Relaxed structures: BaSe3

Hydrostatic pressure was applied to BaSe3. The atoms and the lattice relaxed at each pressure.

BaSe3 (P-421m), relaxed in r2SCAN:
{"group": "P-42_1m", "cell": {"a": 7.357, "c": 4.283}, "sites": [["Ba", "2a", 0, 0, 0], ["Se", "2c", 0, 0.5, 0.8245], ["Se", "4e", 0.1909, 0.6909, 0.5179]]}

BaSe3 (P-421m), at 0.5 GPa, relaxed in r2SCAN:
{"group": "P-42_1m", "cell": {"a": 7.326, "c": 4.255}, "sites": [["Ba", "2a", 0, 0, 0], ["Se", "2c", 0, 0.5, 0.8268], ["Se", "4e", 0.1912, 0.6912, 0.517]]}

BaSe3 (P-421m), at 0.5 GPa, relaxed in PBEsol:
{"group": "P-42_1m", "cell": {"a": 7.19, "c": 4.109}, "sites": [["Ba", "2a", 0, 0, 0], ["Se", "2c", 0, 0.5, 0.8417], ["Se", "4e", 0.193, 0.693, 0.5064]]}

BaSe3 (P-421m), at 1 GPa, relaxed in r2SCAN:
{"group": "P-42_1m", "cell": {"a": 7.296, "c": 4.232}, "sites": [["Ba", "2a", 0, 0, 0], ["Se", "2c", 0, 0.5, 0.8286], ["Se", "4e", 0.1915, 0.6915, 0.5159]]}

BaSe3 (P-421m), at 1 GPa, relaxed in PBEsol:
{"group": "P-42_1m", "cell": {"a": 7.164, "c": 4.086}, "sites": [["Ba", "2a", 0, 0, 0], ["Se", "2c", 0, 0.5, 0.8455], ["Se", "4e", 0.193, 0.693, 0.506]]}

BaSe3 (P-421m), at 1.5 GPa, relaxed in r2SCAN:
{"group": "P-42_1m", "cell": {"a": 7.268, "c": 4.21}, "sites": [["Ba", "2a", 0, 0, 0], ["Se", "2c", 0, 0.5, 0.8305], ["Se", "4e", 0.1918, 0.6918, 0.5149]]}

BaSe3 (P-421m), at 1.5 GPa, relaxed in PBEsol:
{"group": "P-42_1m", "cell": {"a": 7.14, "c": 4.065}, "sites": [["Ba", "2a", 0, 0, 0], ["Se", "2c", 0, 0.5, 0.8495], ["Se", "4e", 0.193, 0.693, 0.5058]]}
